Crystal record: BaSr3Ga4Si4 (P-6m2)

BaSr3Ga4Si4 was modelled from SrGaSi (P-6m2) by replacing 25% of the Sr by Ba in an ordered pattern.

Method
The geometry is from r2SCAN (our DFT code, 500 eV cutoff) under symmetry constraints. Values from the hybrid HSE06 (our DFT code), PBEsol (our DFT code) and the machine-learned potential PET-OMAD-S follow a separate relaxation.

Computing times, on virtual CPUs of a shared AMD EPYC server
Method | k-points | One run
r2SCAN (our DFT code) | 7×5×5 | 72 s on 1 CPU
PBEsol (our DFT code) | 7×5×5 | 44 s on 1 CPU
r2SCAN+rVV10 (VASP) | 7×5×5 | not given
HSE06 (our DFT code) | 7×5×5 | 2.3 min on 8 CPUs
PET-OMAD-S | n/a | under 1 s on 1 CPU
One run is the wall time to compute the 12-atom cell from scratch, at fixed geometry with those k-points, plus any analysis of its bands, orbitals and charges, which differs between methods.

HSE06 tends to make a metal's bands too wide and its moments too large, so a GGA is often nearer to measurement. The density of states is a broadened average over interpolated bands, and can be 20% or more from the value at the Fermi level itself.

Properties
Property | r2SCAN | HSE06 | PBEsol | PET-OMAD-S
Formation energy (eV/atom) | −0.547 | −0.476 | −0.503 | −0.493
Volume per atom (Å³) | 24.65 | 24.73 | 23.89 | 23.85
Bulk modulus (GPa) | n/a | n/a | 57 | 50
Density of states within 0.4 eV of E_F (states/eV per atom) | 0.36 | 0.32 | 0.39 | n/a
Shear modulus (GPa) | n/a | n/a | 43 | 40
Debye temperature from elasticity (K) | n/a | n/a | 350 | 335

It has no band gap in r2SCAN. It has none in HSE06 either. GAM in the program VASP disagrees on the formation energy, giving −0.162 eV/atom.

Stability
At 0 K, r2SCAN finds it unstable, with imaginary vibration at the zone centre (down to 34i cm⁻¹), though PBEsol finds no imaginary vibration at the zone centre. Its r2SCAN energy of mixing from SrGaSi and BaGaSi in the P-6m2 structure is +8 meV/atom.

Structure
Hexagonal, P-6m2 (No. 187), with a = 8.391 Å, c = 4.851 Å
Si 3k (0.3354, 0.1677, 1/2), 1d (1/3, 2/3, 1/2)
Ga 3k (0.1678, 0.3356, 1/2), 1f (2/3, 1/3, 1/2)
Ba 1a (0, 0, 0)
Sr 3j (0.5001, 0.0002, 0)